Relaxed structures: SrRu2O6

The amount of Cs in SrRu2O6 was varied, by putting it in place of one Sr atom in cells of 72 and 36 atoms. In each cell the atoms and the lattice relaxed.

Cs substituting for Sr in SrRu2O6 (P-31m), 12.5% Cs, relaxed in r2SCAN (our DFT code):
{"group": "P-31m", "cell": {"a": 10.534, "c": 10.408}, "sites": [["Cs", "1a", 0, 0, 0], ["O", "6k", 0, 0.1901, 0.6515], ["O", "6k", 0, 0.2072, 0.1571], ["O", "6k", 0, 0.3059, 0.3569], ["O", "6k", 0, 0.3082, 0.8454], ["O", "12l", 0.1914, 0.5019, 0.1569], ["O", "12l", 0.1919, 0.4999, 0.6471], ["Ru", "4h", "1/3", "2/3", 0.2552], ["Ru", "12l", 0.1666, 0.3344, 0.254], ["Sr", "1b", 0, 0, 0.5], ["Sr", "3f", 0, 0.5, 0], ["Sr", "3g", 0, 0.5, 0.5]]}

Cs substituting for Sr in SrRu2O6 (P-31m), 12.5% Cs, relaxed in PBEsol (our DFT code):
{"group": "P-31m", "cell": {"a": 10.504, "c": 10.339}, "sites": [["Cs", "1a", 0, 0, 0], ["O", "6k", 0, 0.1904, 0.6504], ["O", "6k", 0, 0.2053, 0.1574], ["O", "6k", 0, 0.3068, 0.3568], ["O", "6k", 0, 0.3087, 0.8454], ["O", "12l", 0.1909, 0.5016, 0.1563], ["O", "12l", 0.1914, 0.5002, 0.6468], ["Ru", "4h", "1/3", "2/3", 0.2549], ["Ru", "12l", 0.1667, 0.3345, 0.2542], ["Sr", "1b", 0, 0, 0.5], ["Sr", "3f", 0, 0.5, 0], ["Sr", "3g", 0, 0.5, 0.5]]}

Cs substituting for Sr in SrRu2O6 (P-31m), 12.5% Cs, relaxed in SG4 (VASP):
{"group": "P-31m", "cell": {"a": 10.509, "c": 10.42}, "sites": [["Cs", "1a", 0, 0, 0], ["O", "6k", 0, 0.1906, 0.6507], ["O", "6k", 0, 0.2048, 0.1585], ["O", "6k", 0, 0.307, 0.3561], ["O", "6k", 0, 0.3087, 0.8447], ["O", "12l", 0.1909, 0.5015, 0.1569], ["O", "12l", 0.1913, 0.5003, 0.6475], ["Ru", "4h", "1/3", "2/3", 0.2548], ["Ru", "12l", 0.1667, 0.3345, 0.2543], ["Sr", "1b", 0, 0, 0.5], ["Sr", "3f", 0, 0.5, 0], ["Sr", "3g", 0, 0.5, 0.5]]}

Cs substituting for Sr in SrRu2O6 (P-31m), 12.5% Cs, relaxed in r2SCAN+SOC (our DFT code):
{"group": "P-31m", "cell": {"a": 10.532, "c": 10.409}, "sites": [["Cs", "1a", 0, 0, 0], ["O", "6k", 0, 0.19, 0.6515], ["O", "6k", 0, 0.2073, 0.1568], ["O", "6k", 0, 0.3058, 0.3569], ["O", "6k", 0, 0.3082, 0.8455], ["O", "12l", 0.1914, 0.5019, 0.1569], ["O", "12l", 0.1919, 0.4998, 0.647], ["Ru", "4h", "1/3", "2/3", 0.2552], ["Ru", "12l", 0.1666, 0.3344, 0.254], ["Sr", "1b", 0, 0, 0.5], ["Sr", "3f", 0, 0.5, 0], ["Sr", "3g", 0, 0.5, 0.5]]}

Cs substituting for Sr in SrRu2O6 (P-31m), 12.5% Cs, relaxed in HSE06 (our DFT code):
{"group": "P-31m", "cell": {"a": 10.449, "c": 10.538}, "sites": [["Cs", "1a", 0, 0, 0], ["O", "6k", 0, 0.1925, 0.6501], ["O", "6k", 0, 0.2018, 0.1637], ["O", "6k", 0, 0.3073, 0.3545], ["O", "6k", 0, 0.3082, 0.8429], ["O", "12l", 0.1901, 0.5012, 0.1589], ["O", "12l", 0.1919, 0.5006, 0.6495], ["Ru", "4h", "1/3", "2/3", 0.2536], ["Ru", "12l", 0.1668, 0.3344, 0.2546], ["Sr", "1b", 0, 0, 0.5], ["Sr", "3f", 0, 0.5, 0], ["Sr", "3g", 0, 0.5, 0.5]]}

Cs substituting for Sr in SrRu2O6 (P-31m), 25% Cs, relaxed in r2SCAN (our DFT code):
{"group": "C2/m", "cell": {"a": 11.828, "b": 9.133, "c": 10.546, "beta": 116.57}, "sites": [["Cs", "2a", 0, 0, 0], ["O", "4i", 0.1488, 0, 0.7668], ["O", "4i", 0.1496, 0.5, 0.514], ["O", "4i", 0.157, 0, 0.2847], ["O", "4i", 0.1596, 0.5, 0.0203], ["O", "8j", 0.1488, 0.2127, 0.9691], ["O", "8j", 0.1519, 0.1918, 0.4813], ["O", "8j", 0.1544, 0.3079, 0.2321], ["O", "8j", 0.156, 0.3135, 0.7313], ["Ru", "8j", 0.2477, 0.1677, 0.8737], ["Ru", "8j", 0.2494, 0.3339, 0.6227], ["Sr", "2c", 0, 0, 0.5], ["Sr", "4i", 0.0007, 0.5, 0.754]]}

Cs substituting for Sr in SrRu2O6 (P-31m), 25% Cs, relaxed in PBEsol (our DFT code):
{"group": "C2/m", "cell": {"a": 11.754, "b": 9.108, "c": 10.519, "beta": 116.66}, "sites": [["Cs", "2a", 0, 0, 0], ["O", "4i", 0.1485, 0, 0.7659], ["O", "4i", 0.1495, 0.5, 0.5134], ["O", "4i", 0.1577, 0, 0.283], ["O", "4i", 0.1593, 0.5, 0.0193], ["O", "8j", 0.1495, 0.21, 0.9712], ["O", "8j", 0.1513, 0.1911, 0.4809], ["O", "8j", 0.1542, 0.3086, 0.2324], ["O", "8j", 0.1546, 0.3127, 0.7306], ["Ru", "8j", 0.2476, 0.1676, 0.8735], ["Ru", "8j", 0.2491, 0.3337, 0.6225], ["Sr", "2c", 0, 0, 0.5], ["Sr", "4i", 0.0006, 0.5, 0.7534]]}

Cs substituting for Sr in SrRu2O6 (P-31m), 25% Cs, relaxed in SG4 (VASP):
{"group": "C2/m", "cell": {"a": 11.839, "b": 9.111, "c": 10.522, "beta": 116.49}, "sites": [["Cs", "2a", 0, 0, 0], ["O", "4i", 0.1493, 0, 0.7662], ["O", "4i", 0.1502, 0.5, 0.5137], ["O", "4i", 0.1585, 0, 0.2831], ["O", "4i", 0.1598, 0.5, 0.0196], ["O", "8j", 0.1505, 0.2096, 0.9718], ["O", "8j", 0.152, 0.191, 0.4812], ["O", "8j", 0.1549, 0.3086, 0.2328], ["O", "8j", 0.1551, 0.3126, 0.7309], ["Ru", "8j", 0.2476, 0.1676, 0.8734], ["Ru", "8j", 0.249, 0.3336, 0.6225], ["Sr", "2c", 0, 0, 0.5], ["Sr", "4i", 0.0007, 0.5, 0.7534]]}

Cs substituting for Sr in SrRu2O6 (P-31m), 25% Cs, relaxed in r2SCAN+SOC (our DFT code):
{"group": "C2/m", "cell": {"a": 11.828, "b": 9.132, "c": 10.546, "beta": 116.58}, "sites": [["Cs", "2a", 0, 0, 0], ["O", "4i", 0.1488, 0, 0.7668], ["O", "4i", 0.1497, 0.5, 0.514], ["O", "4i", 0.1568, 0, 0.2846], ["O", "4i", 0.1596, 0.5, 0.0202], ["O", "8j", 0.1486, 0.2128, 0.9689], ["O", "8j", 0.1518, 0.1919, 0.4813], ["O", "8j", 0.1543, 0.308, 0.2321], ["O", "8j", 0.156, 0.3136, 0.7314], ["Ru", "8j", 0.2478, 0.1677, 0.8737], ["Ru", "8j", 0.2495, 0.3339, 0.6228], ["Sr", "2c", 0, 0, 0.5], ["Sr", "4i", 0.0007, 0.5, 0.7539]]}

Cs substituting for Sr in SrRu2O6 (P-31m), 25% Cs, relaxed in HSE06 (our DFT code):
{"group": "C2/m", "cell": {"a": 11.883, "b": 9.063, "c": 10.506, "beta": 116.43}, "sites": [["Cs", "2a", 0, 0, 0], ["O", "4i", 0.1477, 0, 0.7694], ["O", "4i", 0.1498, 0.5, 0.5123], ["O", "4i", 0.1602, 0.5, 0.0224], ["O", "4i", 0.1641, 0, 0.2856], ["O", "8j", 0.149, 0.2168, 0.9659], ["O", "8j", 0.1526, 0.1927, 0.481], ["O", "8j", 0.1554, 0.3051, 0.2307], ["O", "8j", 0.1563, 0.3123, 0.7302], ["Ru", "8j", 0.2476, 0.3331, 0.622], ["Ru", "8j", 0.2479, 0.1676, 0.8736], ["Sr", "2c", 0, 0, 0.5], ["Sr", "4i", 0.0003, 0.5, 0.7544]]}
